Tetragonal Zr2AuGa from first principles

This crystal was modelled from Zr2AuZn (P4/mmm) by replacing Zn by Ga.

Method
Structure relaxed by PBEsol in a DFT program. Relaxed separately: the machine-learned potential PET-OMat-S.

Computing times, on virtual CPUs of a shared AMD EPYC server
Method | k-points | One run
PBEsol | 12×12×5 | 27 s on 1 CPU
r2SCAN | 12×12×5 | 35 s on 1 CPU
HSE06 | 10×10×4 | 68 s on 2 CPUs
HISS | 10×10×4 | 60 s on 2 CPUs
PET-OMat-S | n/a | under 1 s on 1 CPU
One run is the wall time to compute the 4-atom cell from scratch, at fixed geometry with those k-points, plus any analysis of its bands, orbitals and charges, which differs between methods.

The plasma energy is the unscreened one, from the bands' slopes on the Fermi surface, which was sampled on a fine grid of its own, and not on the k-mesh. It is not the plasmon's energy, which is shifted by transitions between bands. Among metals that have been measured, Drude fits to optical data mostly come within 10% of such values for simple and noble metals. They are up to about 40% lower for transition metals and their compounds, and lower still for strongly correlated ones. The mean over directions is a root mean square, and can be far from the value in any one direction: here the values in the basal plane and along c differ by a factor of up to 1.6. Spin-orbit coupling can matter with Au: in tests on metals with 5d elements, it lowered the plasma energy by 5% typically and 17% at most. The resistivity is only the part that phonons cause in a perfect, ordered crystal, by the Boltzmann equation with harmonic phonons and no thermal expansion. In tests, half of 74 compounds measured 1.1 to 2 times r2SCAN's value, or 1.2 to 2.1 times PBEsol's, in part from their defects. A quarter measured more, carbides often several times as much, and a few about a third less than was computed. Spin-orbit coupling is left out, and can matter with Au: in tests with Ta, W, Re, Ir and Pt, leaving it out put the resistivity 4 to 36% low. The mean over directions is the inverse of the mean conductivity, and is near a polycrystal's value.

Structure
The crystal is tetragonal (P4/mmm). Its primitive cell in extended XYZ format, in Å:
4
Lattice="3.0483 0 0 0 3.0483 0 0 0 7.9554" pbc="T T T"
Ga 1.524 1.524 3.978
Zr 0 0 2.026
Zr 0 0 5.93
Au 1.524 1.524 0

Stability
At 0 K, PBEsol finds no imaginary vibration in a supercell of 128 atoms.

Properties
Formation energy (eV/atom): PBEsol gives −0.594, PET-OMat-S gives −0.547
Volume per atom (Å³): PBEsol gives 18.48, PET-OMat-S gives 19.21
Resistivity from phonons at 300 K (mean over directions), in μΩ cm: PBEsol gives 28.3
Drude plasma energy (mean over directions), in eV: PBEsol gives 5.06

It has no band gap in PBEsol, and the states at the Fermi level are mainly Zr d. It has none in HSE06 or HISS either.